Relaxed structures: MgSe

Films of MgSe with (11-20) faces were cut to different thicknesses. Each has the bulk's composition, and bare surfaces. The in-plane lattice was held at the bulk's, and all atoms relaxed.

The (11-20) surface of MgSe (P63mc), 4.2 Å film, relaxed in PBEsol (VASP):
8
Lattice="6.7823 0 0 0 7.3081 0 0 0 15.1097" pbc="T T F"
Se 4.375 1.345 6.33
Se 0.984 5.963 6.33
Mg 6.646 0.729 7.188
Mg 3.255 6.579 7.188
Mg 3.255 2.925 7.922
Mg 6.646 4.383 7.922
Se 0.984 2.309 8.78
Se 4.375 4.999 8.78

The (11-20) surface of MgSe (P63mc), 6.3 Å film, relaxed in PBEsol (VASP):
12
Lattice="6.7823 0 0 0 7.3081 0 0 0 17.2194" pbc="T T F"
Se 4.248 1.369 6.365
Se 0.857 5.939 6.365
Mg 6.643 0.866 6.852
Mg 3.251 6.442 6.852
Se 0.932 2.383 8.61
Mg 3.569 2.418 8.61
Mg 0.178 4.89 8.61
Se 4.323 4.925 8.61
Mg 6.643 0.866 10.367
Mg 3.251 6.442 10.367
Se 4.248 1.369 10.854
Se 0.857 5.939 10.854

The (11-20) surface of MgSe (P63mc), 8.4 Å film, relaxed in PBEsol (VASP):
16
Lattice="6.7823 0 0 0 7.3081 0 0 0 19.3291" pbc="T T F"
Se 4.24 1.339 6.329
Se 0.849 5.969 6.329
Mg 6.584 0.824 7.002
Mg 3.193 6.484 7.002
Mg 3.518 2.46 8.477
Mg 0.127 4.848 8.477
Se 0.918 2.392 8.675
Se 4.309 4.916 8.675
Se 4.309 1.262 10.654
Se 0.918 6.046 10.654
Mg 0.127 1.194 10.852
Mg 3.518 6.114 10.852
Mg 3.193 2.83 12.327
Mg 6.584 4.478 12.327
Se 0.849 2.315 13
Se 4.24 4.993 13

The (11-20) surface of MgSe (P63mc), 10.5 Å film, relaxed in PBEsol (VASP):
20
Lattice="6.7823 0 0 0 7.3081 0 0 0 21.4388" pbc="T T F"
Se 4.206 1.355 6.354
Se 0.815 5.954 6.354
Mg 6.564 0.832 6.948
Mg 3.173 6.476 6.948
Mg 3.508 2.439 8.54
Mg 0.117 4.869 8.54
Se 0.907 2.408 8.6
Se 4.298 4.9 8.6
Mg 0.1 1.214 10.719
Se 4.289 1.245 10.719
Se 0.898 6.063 10.719
Mg 3.491 6.094 10.719
Se 0.907 2.408 12.839
Se 4.298 4.9 12.839
Mg 3.508 2.439 12.898
Mg 0.117 4.869 12.898
Mg 6.564 0.832 14.491
Mg 3.173 6.476 14.491
Se 4.206 1.355 15.085
Se 0.815 5.954 15.085
